Computed properties of CrTaSe4 (Pmn21)

The starting structure is that of WTe2 (Pmn2_1), with W replaced by equal parts of Cr and Ta and Te replaced by Se in one ordered arrangement.

How was it computed?
We optimised the atoms and lattice with plane-wave rev-vdW-DF2 in VASP, keeping the symmetry.

Computing times, on virtual CPUs of a shared server
Method | k-points | One run
rev-vdW-DF2 (VASP) | 9×6×3 | 3.3 min on 16 CPUs
One run is the wall time to compute the 12-atom cell from scratch, at fixed geometry with those k-points, plus any analysis of its bands, orbitals and charges, which differs between methods.

The density of states is a broadened average over interpolated bands, and can be 20% or more from the value at the Fermi level itself. The spins were started parallel, and another order may lie lower. The k-mesh alone can make changes of about 3% in the density of states, so its trend here is hardly resolved.

Where are the atoms?
data_CrTaSe4
_symmetry_space_group_name_H-M 'Pmn21'
_symmetry_Int_Tables_number 31
_cell_length_a 3.5
_cell_length_b 5.991
_cell_length_c 12.446
_cell_angle_alpha 90
_cell_angle_beta 90
_cell_angle_gamma 90
loop_
_atom_site_label
_atom_site_fract_x
_atom_site_fract_y
_atom_site_fract_z
Cr1 0 0.5916 0.5078
Se1 0 0.2596 0.3833
Se2 0 0.259 0.879
Se3 0 0.9082 0.6403
Se4 0 0.5744 0.127
Ta1 0 0.9327 0.0079

What does the calculation predict?
Formation energy (eV/atom): rev-vdW-DF2 gives −0.632
Spin moment per atom (μB): rev-vdW-DF2 gives 0.45
Volume per atom (Å³): rev-vdW-DF2 gives 21.75
Density of states within 0.4 eV of E_F (states/eV per atom): rev-vdW-DF2 gives 0.38

It has no band gap in rev-vdW-DF2, and the states at the Fermi level are mainly Se p, Cr d and Ta d.